Relaxed structures: CrPO4F

One point defect at a time was put into CrPO4F: Cr-on-P antisite; P interstitial. The perfect cell has 28 atoms. Its lattice was held, and the atoms relaxed.

CrPO4F (C2/c), spin-polarized, relaxed in r2SCAN:
{"group": "C2/c", "cell": {"a": 6.622, "b": 7.758, "c": 7.124, "beta": 117.04}, "sites": [["Cr", "4a", 0, 0, 0], ["F", "4e", 0, 0.0877, 0.25], ["O", "8f", 0.0823, 0.2178, 0.6196], ["O", "8f", 0.1933, 0.444, 0.9016], ["P", "4e", 0, 0.3297, 0.75]]}

CrPO4F (C2/c), spin-polarized, relaxed in PBEsol:
{"group": "C2/c", "cell": {"a": 6.598, "b": 7.818, "c": 7.105, "beta": 116.94}, "sites": [["Cr", "4a", 0, 0, 0], ["F", "4e", 0, 0.0853, 0.25], ["O", "8f", 0.0836, 0.2167, 0.6195], ["O", "8f", 0.1946, 0.444, 0.8999], ["P", "4e", 0, 0.3281, 0.75]]}

A neutral Cr-on-P antisite in CrPO4F (C2/c), 28-atom cell, spin-polarized, relaxed in r2SCAN:
28
Lattice="-6.6224 0 0.003 0.0751 -3.8792 6.3448 0.0751 3.8792 6.3448" pbc="T T T"
F -0.869 0.682 1.535
O -3.409 0.392 2.523
Cr -1.691 0.024 3.117
O -6.53 -0.315 3.671
O -1.484 1.698 3.901
O -4.681 -2.203 3.976
Cr -5.738 -1.252 4.761
F -2.427 -0.65 4.76
P -2.427 2.548 4.76
O -0.173 -2.203 5.543
O -3.371 1.698 5.618
O -1.639 3.436 5.717
O -4.946 -0.315 5.851
Cr -3.163 0.024 6.402
Cr 0.06 3.809 6.353
O -4.855 -3.426 6.905
O -1.445 0.392 6.996
O -3.079 -1.707 7.109
O -6.351 2.163 7.149
P -4.073 -2.569 7.892
F -3.985 0.682 7.984
P -0.706 1.31 7.973
O -5.051 -1.717 8.718
O -1.7 2.172 8.755
O 0.076 0.453 8.959
Cr -4.839 -0.07 9.511
O -3.14 -0.443 10.147
F -5.663 -0.732 11.106

A neutral Cr-on-P antisite in CrPO4F (C2/c), 28-atom cell, spin-polarized, relaxed in PBEsol:
28
Lattice="-6.5976 0 -0.0014 0.079 -3.9091 6.3339 0.079 3.9091 6.3339" pbc="T T T"
F -0.868 0.675 1.533
O -3.383 0.41 2.526
Cr -1.679 0.023 3.115
O -6.536 -0.341 3.672
O -4.673 -2.246 3.948
O -1.46 1.694 3.897
Cr -5.714 -1.28 4.749
F -2.415 -0.649 4.75
P -2.415 2.549 4.75
O -0.156 -2.246 5.551
O -3.37 1.694 5.603
O -1.621 3.451 5.703
O -4.891 -0.341 5.827
Cr 0.061 3.85 6.341
Cr -3.151 0.023 6.385
O -4.838 -3.444 6.906
O -1.447 0.41 6.974
O -3.042 -1.703 7.106
O -6.31 2.2 7.13
P -4.049 -2.568 7.882
F -3.961 0.675 7.967
P -0.701 1.341 7.952
O -5.038 -1.709 8.703
O -1.709 2.206 8.727
O 0.087 0.465 8.928
Cr -4.812 -0.059 9.493
O -3.13 -0.458 10.131
F -5.635 -0.713 11.083

A neutral P interstitial in CrPO4F (C2/c), 28-atom cell, spin-polarized, relaxed in r2SCAN:
29
Lattice="-6.6224 0 0.003 0.0751 -3.8792 6.3448 0.0751 3.8792 6.3448" pbc="T T T"
O -4.944 0.445 0.765
F -0.826 0.646 1.612
O -3.439 0.219 2.587
Cr -1.569 -0.071 3.234
O -6.353 -0.388 3.814
O -1.677 1.734 3.932
P -5.779 -1.42 4.771
F -2.388 -0.808 4.788
P -2.609 2.504 4.842
O -0.215 -2.291 5.392
O -3.573 1.62 5.636
O -4.865 -0.806 5.787
O -1.828 3.39 5.797
Cr -3.15 -0.135 6.352
Cr -0.074 3.851 6.353
O -1.376 0.342 6.964
O -2.923 -1.774 7.338
O -6.236 2.086 7.268
P -3.982 -2.55 8.03
P -0.636 1.146 7.989
F -4.07 0.467 8.173
Cr -4.593 2.675 8.249
O -4.933 -1.665 8.909
O -6.375 0.159 8.861
O -1.564 1.974 8.854
P -4.892 -0.145 9.593
O -4.81 1.503 10.1
O -3.417 -0.382 10.293
F -5.679 -0.686 10.933

A neutral P interstitial in CrPO4F (C2/c), 28-atom cell, spin-polarized, relaxed in PBEsol:
29
Lattice="-6.5976 0 -0.0014 0.079 -3.9091 6.3339 0.079 3.9091 6.3339" pbc="T T T"
O -4.92 0.423 0.765
F -0.834 0.634 1.604
Cr -4.716 -1.146 1.996
O -3.435 0.244 2.606
Cr -1.568 -0.077 3.225
O -6.33 -0.421 3.794
O -1.628 1.722 3.908
P -5.751 -1.451 4.769
F -2.363 -0.808 4.787
P -2.581 2.493 4.813
O -0.212 -2.335 5.392
O -3.561 1.602 5.59
O -4.84 -0.819 5.787
O -1.803 3.386 5.778
Cr -3.134 -0.126 6.338
Cr -0.065 3.864 6.343
O -1.374 0.371 6.946
O -2.895 -1.779 7.31
O -6.194 2.122 7.272
P -3.963 -2.558 8.006
P -0.641 1.179 7.985
F -4.058 0.483 8.139
O -1.582 2.011 8.845
O -4.943 -1.665 8.858
O -6.363 0.183 8.861
P -4.858 -0.142 9.553
O -4.75 1.52 10.076
O -3.371 -0.406 10.237
F -5.632 -0.688 10.91
